Relaxed structures: Ca3AgIn2

Films of Ca3AgIn2 with (110) faces were cut to different thicknesses. Each has the bulk's composition, and bare surfaces. The in-plane lattice was held at the bulk's, and all atoms relaxed.

Ca3AgIn2 (P4/mmm), relaxed in PBEsol:
{"group": "P4/mmm", "cell": {"a": 3.745, "c": 11.234}, "sites": [["Ag", "1d", 0.5, 0.5, 0.5], ["Ca", "1a", 0, 0, 0], ["Ca", "2g", 0, 0, 0.3437], ["In", "2h", 0.5, 0.5, 0.1692]]}

The (110) surface of Ca3AgIn2 (P4/mmm), 5.2 Å film, relaxed in r2SCAN:
12
Lattice="11.3973 0 0 0 5.3539 0 0 0 15.615" pbc="T T F"
Ca 0 2.677 6.074
Ca 3.775 2.677 6.375
Ca 7.622 2.677 6.375
In 1.755 0 6.669
In 9.642 0 6.669
Ag 5.699 0 6.988
Ag 5.699 2.677 8.627
In 1.755 2.677 8.946
In 9.642 2.677 8.946
Ca 3.775 0 9.24
Ca 7.622 0 9.24
Ca 0 0 9.541

The (110) surface of Ca3AgIn2 (P4/mmm), 5.2 Å film, relaxed in PBEsol:
12
Lattice="11.2311 0 0 0 5.2973 0 0 0 15.615" pbc="T T F"
Ca 0 2.649 5.984
Ca 3.71 2.649 6.396
Ca 7.521 2.649 6.396
In 1.678 0 6.716
In 9.553 0 6.716
Ag 5.616 0 6.988
Ag 5.616 2.649 8.627
In 1.678 2.649 8.899
In 9.553 2.649 8.899
Ca 3.71 0 9.219
Ca 7.521 0 9.219
Ca 0 0 9.631

The (110) surface of Ca3AgIn2 (P4/mmm), 7.8 Å film, relaxed in r2SCAN:
18
Lattice="11.3973 0 0 0 5.3539 0 0 0 18.23" pbc="T T F"
Ca 0 2.677 6.242
In 1.8 0 6.41
In 9.598 0 6.41
Ca 3.791 2.677 6.453
Ca 7.606 2.677 6.453
Ag 5.699 0 6.763
Ca 0 0 9.115
Ca 3.811 0 9.115
Ca 7.586 0 9.115
In 1.816 2.677 9.115
Ag 5.699 2.677 9.115
In 9.581 2.677 9.115
Ag 5.699 0 11.467
In 1.8 0 11.82
In 9.598 0 11.82
Ca 3.791 2.677 11.777
Ca 7.606 2.677 11.777
Ca 0 2.677 11.988

The (110) surface of Ca3AgIn2 (P4/mmm), 7.8 Å film, relaxed in PBEsol:
18
Lattice="11.2311 0 0 0 5.2973 0 0 0 18.23" pbc="T T F"
Ca 0 2.649 6.267
In 1.792 0 6.459
In 9.439 0 6.459
Ca 3.754 2.649 6.476
Ca 7.477 2.649 6.476
Ag 5.616 0 6.775
Ca 0 0 9.115
Ca 3.766 0 9.115
Ca 7.465 0 9.115
In 1.789 2.649 9.115
Ag 5.616 2.649 9.115
In 9.442 2.649 9.115
Ag 5.616 0 11.455
In 1.792 0 11.771
In 9.439 0 11.771
Ca 3.754 2.649 11.754
Ca 7.477 2.649 11.754
Ca 0 2.649 11.962

The (110) surface of Ca3AgIn2 (P4/mmm), 10.5 Å film, relaxed in r2SCAN:
24
Lattice="11.3973 0 0 0 5.3539 0 0 0 20.8449" pbc="T T F"
Ca 0 2.677 6.123
Ca 3.838 2.677 6.316
Ca 7.559 2.677 6.316
In 1.865 0 6.512
In 9.533 0 6.512
Ag 5.699 0 6.818
In 1.868 2.677 8.834
Ag 5.699 2.677 8.79
In 9.529 2.677 8.834
Ca 0 0 9.205
Ca 3.862 0 9.197
Ca 7.535 0 9.197
Ca 0 2.677 11.64
Ca 3.862 2.677 11.648
Ca 7.535 2.677 11.648
In 1.868 0 12.011
In 9.529 0 12.011
Ag 5.699 0 12.055
Ag 5.699 2.677 14.027
In 1.865 2.677 14.333
In 9.533 2.677 14.333
Ca 3.838 0 14.529
Ca 7.559 0 14.529
Ca 0 0 14.722

The (110) surface of Ca3AgIn2 (P4/mmm), 10.5 Å film, relaxed in PBEsol:
24
Lattice="11.2311 0 0 0 5.2973 0 0 0 20.8449" pbc="T T F"
Ca 0 2.649 6.136
Ca 3.788 2.649 6.349
Ca 7.443 2.649 6.349
In 1.847 0 6.56
In 9.384 0 6.56
Ag 5.616 0 6.852
In 1.833 2.649 8.846
Ag 5.616 2.649 8.805
In 9.398 2.649 8.846
Ca 0 0 9.225
Ca 3.808 0 9.214
Ca 7.423 0 9.214
Ca 0 2.649 11.62
Ca 3.808 2.649 11.631
Ca 7.423 2.649 11.631
In 1.833 0 11.999
Ag 5.616 0 12.04
In 9.398 0 11.999
Ag 5.616 2.649 13.993
In 1.847 2.649 14.285
In 9.384 2.649 14.285
Ca 3.788 0 14.496
Ca 7.443 0 14.496
Ca 0 0 14.709

The (110) surface of Ca3AgIn2 (P4/mmm), 13.1 Å film, relaxed in r2SCAN:
30
Lattice="11.3973 0 0 0 5.3539 0 0 0 23.4599" pbc="T T F"
Ca 0 2.677 6.183
Ca 3.8 2.677 6.328
Ca 7.597 2.677 6.328
In 1.806 0 6.386
In 9.591 0 6.386
Ag 5.699 0 6.7
Ag 5.699 2.677 8.883
In 1.871 2.677 8.957
In 9.526 2.677 8.957
Ca 0 0 9.09
Ca 3.857 0 9.083
Ca 7.541 0 9.083
In 1.892 0 11.73
Ag 5.699 0 11.73
In 9.505 0 11.73
Ca 0 2.677 11.73
Ca 3.873 2.677 11.73
Ca 7.525 2.677 11.73
Ca 0 0 14.37
Ca 3.857 0 14.377
Ca 7.541 0 14.377
In 1.871 2.677 14.503
In 9.526 2.677 14.503
Ag 5.699 2.677 14.577
Ag 5.699 0 16.76
In 1.806 0 17.074
In 9.591 0 17.074
Ca 3.8 2.677 17.132
Ca 7.597 2.677 17.132
Ca 0 2.677 17.277

The (110) surface of Ca3AgIn2 (P4/mmm), 13.1 Å film, relaxed in PBEsol:
30
Lattice="11.2311 0 0 0 5.2973 0 0 0 23.4599" pbc="T T F"
Ca 0 2.649 6.227
Ca 3.765 2.649 6.383
Ca 7.466 2.649 6.383
In 1.804 0 6.47
In 9.428 0 6.47
Ag 5.616 0 6.748
Ag 5.616 2.649 8.922
In 1.841 2.649 8.982
In 9.39 2.649 8.982
Ca 0 0 9.122
Ca 3.809 0 9.119
Ca 7.422 0 9.119
In 1.863 0 11.73
Ag 5.616 0 11.73
In 9.369 0 11.73
Ca 0 2.649 11.73
Ca 3.82 2.649 11.73
Ca 7.411 2.649 11.73
Ca 0 0 14.338
Ca 3.809 0 14.341
Ca 7.422 0 14.341
In 1.841 2.649 14.478
Ag 5.616 2.649 14.538
In 9.39 2.649 14.478
Ag 5.616 0 16.712
In 1.804 0 16.99
In 9.428 0 16.99
Ca 3.765 2.649 17.076
Ca 7.466 2.649 17.076
Ca 0 2.649 17.233
